Relaxed structures: Sc4BiTe3

In Sc4BiTe3, a fraction x of the Sc atoms was replaced by Y. Every composition used one cell of 8 atoms with 4 of these sites, and the atoms and the lattice relaxed.

Sc4BiTe3 (Cmmm), relaxed in PBEsol (our DFT code):
{"group": "Cmmm", "cell": {"a": 8.264, "b": 11.676, "c": 4.122}, "sites": [["Bi", "2a", 0, 0, 0], ["Sc", "4h", 0.2469, 0.5, 0.5], ["Sc", "4i", 0, 0.2519, 0], ["Te", "2b", 0, 0.5, 0], ["Te", "4f", 0.25, 0.25, 0.5]]}

Sc4BiTe3 (Cmmm), relaxed in SOGGA11 (VASP):
{"group": "Cmmm", "cell": {"a": 8.399, "b": 11.869, "c": 4.19}, "sites": [["Bi", "2a", 0, 0, 0], ["Sc", "4h", 0.2472, 0.5, 0.5], ["Sc", "4i", 0, 0.2518, 0], ["Te", "2b", 0, 0.5, 0], ["Te", "4f", 0.25, 0.25, 0.5]]}

Sc4BiTe3 (Cmmm), relaxed in HSE06 (our DFT code):
{"group": "Cmmm", "cell": {"a": 8.341, "b": 11.776, "c": 4.155}, "sites": [["Bi", "2a", 0, 0, 0], ["Sc", "4h", 0.2487, 0.5, 0.5], ["Sc", "4i", 0, 0.2512, 0], ["Te", "2b", 0, 0.5, 0], ["Te", "4f", 0.25, 0.25, 0.5]]}

Sc4BiTe3 (Cmmm), relaxed in HSEsol+SOC (our DFT code):
{"group": "Cmmm", "cell": {"a": 8.257, "b": 11.655, "c": 4.111}, "sites": [["Bi", "2a", 0, 0, 0], ["Sc", "4h", 0.2479, 0.5, 0.5], ["Sc", "4i", 0, 0.2516, 0], ["Te", "2b", 0, 0.5, 0], ["Te", "4f", 0.25, 0.25, 0.5]]}

Sc4BiTe3 (Cmmm), relaxed in LDA (SIESTA):
{"group": "Cmmm", "cell": {"a": 8.192, "b": 11.577, "c": 4.089}, "sites": [["Bi", "2a", 0, 0, 0], ["Sc", "4h", 0.2467, 0.5, 0.5], ["Sc", "4i", 0, 0.252, 0], ["Te", "2b", 0, 0.5, 0], ["Te", "4f", 0.25, 0.25, 0.5]]}

YSc3BiTe3 (Amm2), relaxed in PBEsol (our DFT code):
{"group": "Amm2", "cell": {"a": 4.181, "b": 11.814, "c": 8.378}, "sites": [["Bi", "2a", 0, 0, 0.9886], ["Sc", "2b", 0.5, 0, 0.7457], ["Sc", "4d", 0, 0.2484, 0.5013], ["Te", "2a", 0, 0, 0.5094], ["Te", "4e", 0.5, 0.2448, 0.7511], ["Y", "2b", 0.5, 0, 0.2515]]}

YSc3BiTe3 (Amm2), relaxed in LDA (SIESTA):
{"group": "Amm2", "cell": {"a": 4.15, "b": 11.715, "c": 8.297}, "sites": [["Bi", "2a", 0, 0, 0.9893], ["Sc", "2b", 0.5, 0, 0.7464], ["Sc", "4d", 0, 0.2486, 0.5009], ["Te", "2a", 0, 0, 0.5094], ["Te", "4e", 0.5, 0.245, 0.7508], ["Y", "2b", 0.5, 0, 0.2515]]}

Y2Sc2BiTe3 (Cmmm), relaxed in PBEsol (our DFT code):
{"group": "Cmmm", "cell": {"a": 8.473, "b": 12.029, "c": 4.23}, "sites": [["Bi", "2a", 0, 0, 0], ["Sc", "4h", 0.2489, 0.5, 0.5], ["Te", "2b", 0, 0.5, 0], ["Te", "4f", 0.25, 0.25, 0.5], ["Y", "4i", 0, 0.2517, 0]]}

Y2Sc2BiTe3 (Cmmm), relaxed in SOGGA11 (VASP):
{"group": "Cmmm", "cell": {"a": 8.602, "b": 12.204, "c": 4.295}, "sites": [["Bi", "2a", 0, 0, 0], ["Sc", "4h", 0.2482, 0.5, 0.5], ["Te", "2b", 0, 0.5, 0], ["Te", "4f", 0.25, 0.25, 0.5], ["Y", "4i", 0, 0.2517, 0]]}

Y2Sc2BiTe3 (Cmmm), relaxed in HSE06 (our DFT code):
{"group": "Cmmm", "cell": {"a": 8.554, "b": 12.136, "c": 4.265}, "sites": [["Bi", "2a", 0, 0, 0], ["Sc", "4h", 0.2473, 0, 0.5], ["Te", "2b", 0, 0.5, 0], ["Te", "4f", 0.25, 0.25, 0.5], ["Y", "4i", 0, 0.2509, 0]]}

Y2Sc2BiTe3 (Cmmm), relaxed in HSEsol+SOC (our DFT code):
{"group": "Cmmm", "cell": {"a": 8.472, "b": 12.011, "c": 4.222}, "sites": [["Bi", "2a", 0, 0, 0], ["Sc", "4h", 0.2485, 0, 0.5], ["Te", "2b", 0, 0.5, 0], ["Te", "4f", 0.25, 0.25, 0.5], ["Y", "4i", 0, 0.2511, 0]]}

Y2Sc2BiTe3 (Cmmm), relaxed in LDA (SIESTA):
{"group": "Cmmm", "cell": {"a": 8.4, "b": 11.915, "c": 4.198}, "sites": [["Bi", "2a", 0, 0, 0], ["Sc", "4h", 0.2491, 0.5, 0.5], ["Te", "2b", 0, 0.5, 0], ["Te", "4f", 0.25, 0.25, 0.5], ["Y", "4i", 0, 0.2515, 0]]}

Y3ScBiTe3 (Amm2), relaxed in PBEsol (our DFT code):
{"group": "Amm2", "cell": {"a": 4.274, "b": 12.129, "c": 8.56}, "sites": [["Bi", "2a", 0, 0, 0.9893], ["Sc", "2b", 0.5, 0, 0.7474], ["Te", "2a", 0, 0, 0.5096], ["Te", "4e", 0.5, 0.2451, 0.7507], ["Y", "2b", 0.5, 0, 0.2509], ["Y", "4d", 0, 0.2484, 0.5007]]}

Y3ScBiTe3 (Amm2), relaxed in LDA (SIESTA):
{"group": "Amm2", "cell": {"a": 4.245, "b": 12.021, "c": 8.479}, "sites": [["Bi", "2a", 0, 0, 0.9899], ["Sc", "2b", 0.5, 0, 0.748], ["Te", "2a", 0, 0, 0.5094], ["Te", "4e", 0.5, 0.2452, 0.7505], ["Y", "2b", 0.5, 0, 0.2508], ["Y", "4d", 0, 0.2487, 0.5005]]}

Y4BiTe3 (Cmmm), relaxed in PBEsol (our DFT code):
{"group": "Cmmm", "cell": {"a": 8.657, "b": 12.244, "c": 4.325}, "sites": [["Bi", "2a", 0, 0, 0], ["Te", "2b", 0, 0.5, 0], ["Te", "4f", 0.25, 0.25, 0.5], ["Y", "4h", 0.2479, 0.5, 0.5], ["Y", "4i", 0, 0.2514, 0]]}

Y4BiTe3 (Cmmm), relaxed in SOGGA11 (VASP):
{"group": "Cmmm", "cell": {"a": 8.786, "b": 12.428, "c": 4.391}, "sites": [["Bi", "2a", 0, 0, 0], ["Te", "2b", 0, 0.5, 0], ["Te", "4f", 0.25, 0.25, 0.5], ["Y", "4h", 0.248, 0.5, 0.5], ["Y", "4i", 0, 0.2514, 0]]}

Y4BiTe3 (Cmmm), relaxed in HSE06 (our DFT code):
{"group": "Cmmm", "cell": {"a": 8.744, "b": 12.354, "c": 4.366}, "sites": [["Bi", "2a", 0, 0, 0], ["Te", "2b", 0, 0.5, 0], ["Te", "4f", 0.25, 0.25, 0.5], ["Y", "4h", 0.2493, 0.5, 0.5], ["Y", "4i", 0, 0.2507, 0]]}

Y4BiTe3 (Cmmm), relaxed in HSEsol+SOC (our DFT code):
{"group": "Cmmm", "cell": {"a": 8.662, "b": 12.233, "c": 4.321}, "sites": [["Bi", "2a", 0, 0, 0], ["Te", "2b", 0, 0.5, 0], ["Te", "4f", 0.25, 0.25, 0.5], ["Y", "4h", 0.2487, 0.5, 0.5], ["Y", "4i", 0, 0.251, 0]]}

Y4BiTe3 (Cmmm), relaxed in LDA (SIESTA):
{"group": "Cmmm", "cell": {"a": 8.58, "b": 12.138, "c": 4.293}, "sites": [["Bi", "2a", 0, 0, 0], ["Te", "2b", 0, 0.5, 0], ["Te", "4f", 0.25, 0.25, 0.5], ["Y", "4h", 0.2482, 0.5, 0.5], ["Y", "4i", 0, 0.2512, 0]]}
